Relaxed structures: BiAlF6

In BiAlF6, every F atom was replaced by H, Cl or Br. Each began in the structure of BiAlF6, and the atoms and the lattice relaxed within its symmetry.

BiAlF6 (R-3), relaxed in r2SCAN (VASP):
{"group": "R-3", "cell": {"a": 5.161, "c": 14.215}, "sites": [["Al", "3b", 0, 0, 0.5], ["Bi", "3a", 0, 0, 0], ["F", "18f", 0.0012, 0.2859, 0.4261]]}

BiAlF6 (R-3), relaxed in PBEsol (VASP):
{"group": "R-3", "cell": {"a": 5.293, "c": 14.149}, "sites": [["Al", "3b", 0, 0, 0.5], ["Bi", "3a", 0, 0, 0], ["F", "18f", 0.018, 0.7293, 0.5743]]}

BiAlF6 (R-3), relaxed in LDA (GPAW):
{"group": "R-3", "cell": {"a": 5.012, "c": 14.083}, "sites": [["Al", "3b", 0, 0, 0.5], ["Bi", "3a", 0, 0, 0], ["F", "18f", 0.0163, 0.7157, 0.4256]]}

BiAlH6 (Fm-3m), unstable to distortion according to a learned potential, relaxed in r2SCAN (VASP):
{"group": "Fm-3m", "cell": {"a": 7.677}, "sites": [["Al", "4b", 0, 0, 0.5], ["Bi", "4a", 0, 0, 0], ["H", "24e", 0, 0, 0.2732]]}

BiAlH6 (Fm-3m), unstable to distortion according to a learned potential, relaxed in LDA (GPAW):
{"group": "Fm-3m", "cell": {"a": 7.625}, "sites": [["Al", "4b", 0, 0, 0.5], ["Bi", "4a", 0, 0, 0], ["H", "24e", 0, 0, 0.2708]]}

BiAlCl6 (R-3), relaxed in PBEsol (VASP):
{"group": "R-3", "cell": {"a": 6.241, "c": 17.107}, "sites": [["Al", "3b", 0, 0, 0.5], ["Bi", "3a", 0, 0, 0], ["Cl", "18f", 0.0163, 0.6468, 0.0896]]}

BiAlCl6 (R-3), relaxed in LDA (GPAW):
{"group": "R-3", "cell": {"a": 6.106, "c": 16.904}, "sites": [["Al", "3b", 0, 0, 0.5], ["Bi", "3a", 0, 0, 0], ["Cl", "18f", 0.0074, 0.6368, 0.0896]]}

BiAlBr6 (R-3), relaxed in PBEsol (VASP):
{"group": "R-3", "cell": {"a": 6.628, "c": 18.108}, "sites": [["Al", "3b", 0, 0, 0.5], ["Bi", "3a", 0, 0, 0], ["Br", "18f", 0.01, 0.3656, 0.0889]]}

BiAlBr6 (R-3), relaxed in LDA (GPAW):
{"group": "R-3", "cell": {"a": 6.505, "c": 17.903}, "sites": [["Al", "3b", 0, 0, 0.5], ["Bi", "3a", 0, 0, 0], ["Br", "18f", 0.0029, 0.3663, 0.0889]]}
